Monoclinic Hf3Nb4C3N4 from first principles

The starting structure is that of NbN (Fm-3m), with 3/7 of the N replaced by C and 3/7 of the Nb replaced by Hf in one ordered arrangement.

VASP relaxed the cell in r2SCAN, with PBE PAW potentials (C, N, Nb_sv, Hf_pv), a 520 eV cutoff, Gaussian smearing of 0.1 eV. A copy was also relaxed with PBEsol (VASP) and the machine-learned potential SevenNet-l3i5.

Computing times, on virtual CPUs of a shared Intel Xeon server
Method | k-points | One run
r2SCAN (VASP) | 11×11×4 | not given
r2SCAN (GPAW) | 11×11×4 | 28 min on 8 CPUs
PBEsol (VASP) | 11×11×4 | not given
revTPSS (VASP) | 11×11×4 | not given
SevenNet-l3i5 | n/a | under 1 s on 1 CPU
One run is the wall time to compute the 14-atom cell from scratch, at fixed geometry with those k-points, plus any analysis of its bands, orbitals and charges, which differs between methods.

The formation energy's elemental references include diamond-cubic C. The density of states is a broadened average over interpolated bands, and can be 20% or more from the value at the Fermi level itself. The k-mesh alone can make changes of about 3% in the density of states, so its trend here is hardly resolved.

The crystal is monoclinic (Cm). Its primitive cell in POSCAR format:
Hf3Nb4C3N4
1.0
-1.5962 0.5158 -5.2592
1.5962 0.5158 -5.2592
0 -9.4985 -0.0105
C N Nb Hf
3 4 4 3
Direct
0.0017 0.0017 0.9987
0.1395 0.1395 0.5701
0.7144 0.7144 0.8603
0.5712 0.5712 0.2881
0.2937 0.2937 0.1476
0.8535 0.8535 0.4246
0.4244 0.4244 0.7107
0.9445 0.9445 0.2093
0.0759 0.0759 0.7905
0.6382 0.6382 0.0717
0.2062 0.2062 0.3565
0.4987 0.4987 0.4993
0.781 0.781 0.6423
0.3572 0.3572 0.9303

Method | Formation energy (eV/atom) | Volume per atom (Å³) | Bulk modulus (GPa) | Density of states within 0.4 eV of E_F (states/eV per atom)
r2SCAN | −1.296 | 11.39 | n/a | 0.31
PBEsol | −1.255 | 11.15 | n/a | 0.33
SevenNet-l3i5 | −1.097 | 11.61 | 256 | n/a

It has no band gap in r2SCAN, and the states at the Fermi level are mainly Nb d.

At 0 K, SevenNet-l3i5 finds no imaginary vibration in a supercell of 56 atoms.